Relaxed structures: BN

Biaxial strain was applied to BN in the (0001) plane. Positive strain is tensile. The atoms and the rest of the lattice relaxed, so that the only stress is the imposed one.

BN (P63/mmc), unstable to distortion according to a learned potential, relaxed in rev-vdW-DF2 (Quantum ESPRESSO):
{"group": "P6_3/mmc", "cell": {"a": 2.513, "c": 6.569}, "sites": [["B", "2b", 0, 0, 0.25], ["N", "2d", "1/3", "2/3", 0.75]]}

BN (P63/mmc), -1.5% biaxial strain in the (0001) plane, relaxed in rev-vdW-DF2 (Quantum ESPRESSO):
{"group": "P6_3/mmc", "cell": {"a": 2.475, "c": 6.548}, "sites": [["B", "2b", 0, 0, 0.25], ["N", "2d", "1/3", "2/3", 0.75]]}

BN (P63/mmc), +1.5% biaxial strain in the (0001) plane, relaxed in rev-vdW-DF2 (Quantum ESPRESSO):
{"group": "P6_3/mmc", "cell": {"a": 2.55, "c": 6.584}, "sites": [["B", "2b", 0, 0, 0.25], ["N", "2d", "1/3", "2/3", 0.75]]}

BN (P63/mmc), +1.5% biaxial strain in the (0001) plane, relaxed in LDA (CP2K):
{"group": "P6_3/mmc", "cell": {"a": 2.527, "c": 6.561}, "sites": [["B", "2b", 0, 0, 0.25], ["N", "2d", "1/3", "2/3", 0.75]]}

BN (P63/mmc), +3% biaxial strain in the (0001) plane, relaxed in rev-vdW-DF2 (Quantum ESPRESSO):
{"group": "P6_3/mmc", "cell": {"a": 2.588, "c": 6.598}, "sites": [["B", "2b", 0, 0, 0.25], ["N", "2d", "1/3", "2/3", 0.75]]}

BN (P63/mmc), +3% biaxial strain in the (0001) plane, relaxed in LDA (CP2K):
{"group": "P6_3/mmc", "cell": {"a": 2.564, "c": 6.573}, "sites": [["B", "2b", 0, 0, 0.25], ["N", "2d", "1/3", "2/3", 0.75]]}

BN (P63/mmc), +3% biaxial strain in the (0001) plane, other dimensions held, relaxed in rev-vdW-DF2 (Quantum ESPRESSO):
{"group": "P6_3/mmc", "cell": {"a": 2.588, "c": 6.568}, "sites": [["B", "2b", 0, 0, 0.25], ["N", "2d", "1/3", "2/3", 0.75]]}

BN (P63/mmc), +3% biaxial strain in the (0001) plane, other dimensions held, relaxed in LDA (CP2K):
{"group": "P6_3/mmc", "cell": {"a": 2.564, "c": 6.546}, "sites": [["B", "2b", 0, 0, 0.25], ["N", "2d", "1/3", "2/3", 0.75]]}
